Relaxed structures: Ba3FeBi2O9

Hydrostatic pressure was applied to Ba3FeBi2O9. The atoms and the lattice relaxed at each pressure.

Ba3FeBi2O9 (P-3m1), at 1.5 GPa, spin-polarized, relaxed in r2SCAN:
{"group": "P-3m1", "cell": {"a": 5.921, "c": 7.279}, "sites": [["Ba", "1a", 0, 0, 0], ["Ba", "2d", "1/3", "2/3", 0.3382], ["Bi", "2d", "1/3", "2/3", 0.8201], ["Fe", "1b", 0, 0, 0.5], ["O", "3e", 0, 0.5, 0], ["O", "6i", 0.1597, 0.3193, 0.6593]]}

Ba3FeBi2O9 (P-3m1), at 1.5 GPa, spin-polarized, relaxed in PBEsol:
{"group": "P-3m1", "cell": {"a": 5.9, "c": 7.25}, "sites": [["Ba", "1a", 0, 0, 0], ["Ba", "2d", "1/3", "2/3", 0.3388], ["Bi", "2d", "1/3", "2/3", 0.8192], ["Fe", "1b", 0, 0, 0.5], ["O", "3e", 0, 0.5, 0], ["O", "6i", 0.152, 0.3041, 0.6498]]}

Ba3FeBi2O9 (P-3m1), at 1.5 GPa, spin-polarized, relaxed in HSE06:
{"group": "P-3m1", "cell": {"a": 5.905, "c": 7.262}, "sites": [["Ba", "1a", 0, 0, 0], ["Ba", "2d", "1/3", "2/3", 0.3391], ["Bi", "2d", "1/3", "2/3", 0.821], ["Fe", "1b", 0, 0, 0.5], ["O", "3e", 0, 0.5, 0], ["O", "6i", 0.1615, 0.323, 0.6609]]}

Ba3FeBi2O9 (P-3m1), at 3 GPa, spin-polarized, relaxed in r2SCAN:
{"group": "P-3m1", "cell": {"a": 5.9, "c": 7.253}, "sites": [["Ba", "1a", 0, 0, 0], ["Ba", "2d", "1/3", "2/3", 0.3381], ["Bi", "2d", "1/3", "2/3", 0.82], ["Fe", "1b", 0, 0, 0.5], ["O", "3e", 0, 0.5, 0], ["O", "6i", 0.1595, 0.3191, 0.6593]]}

Ba3FeBi2O9 (P-3m1), at 3 GPa, spin-polarized, relaxed in PBEsol:
{"group": "P-3m1", "cell": {"a": 5.879, "c": 7.222}, "sites": [["Ba", "1a", 0, 0, 0], ["Ba", "2d", "1/3", "2/3", 0.3382], ["Bi", "2d", "1/3", "2/3", 0.8188], ["Fe", "1b", 0, 0, 0.5], ["O", "3e", 0, 0.5, 0], ["O", "6i", 0.1521, 0.3042, 0.6501]]}

Ba3FeBi2O9 (P-3m1), at 3 GPa, spin-polarized, relaxed in HSE06:
{"group": "P-3m1", "cell": {"a": 5.885, "c": 7.237}, "sites": [["Ba", "1a", 0, 0, 0], ["Ba", "2d", "1/3", "2/3", 0.3389], ["Bi", "2d", "1/3", "2/3", 0.8209], ["Fe", "1b", 0, 0, 0.5], ["O", "3e", 0, 0.5, 0], ["O", "6i", 0.1614, 0.3227, 0.6608]]}

Ba3FeBi2O9 (P-3m1), at 6 GPa, spin-polarized, relaxed in r2SCAN:
{"group": "P-3m1", "cell": {"a": 5.863, "c": 7.206}, "sites": [["Ba", "1a", 0, 0, 0], ["Ba", "2d", "1/3", "2/3", 0.3378], ["Bi", "2d", "1/3", "2/3", 0.8197], ["Fe", "1b", 0, 0, 0.5], ["O", "3e", 0, 0.5, 0], ["O", "6i", 0.1593, 0.3186, 0.6593]]}

Ba3FeBi2O9 (P-3m1), at 6 GPa, spin-polarized, relaxed in PBEsol:
{"group": "P-3m1", "cell": {"a": 5.84, "c": 7.169}, "sites": [["Ba", "1a", 0, 0, 0], ["Ba", "2d", "1/3", "2/3", 0.3372], ["Bi", "2d", "1/3", "2/3", 0.8179], ["Fe", "1b", 0, 0, 0.5], ["O", "3e", 0, 0.5, 0], ["O", "6i", 0.1522, 0.3044, 0.6507]]}

Ba3FeBi2O9 (P-3m1), at 6 GPa, spin-polarized, relaxed in HSE06:
{"group": "P-3m1", "cell": {"a": 5.847, "c": 7.19}, "sites": [["Ba", "1a", 0, 0, 0], ["Ba", "2d", "1/3", "2/3", 0.3386], ["Bi", "2d", "1/3", "2/3", 0.8207], ["Fe", "1b", 0, 0, 0.5], ["O", "3e", 0, 0.5, 0], ["O", "6i", 0.1611, 0.3222, 0.6607]]}
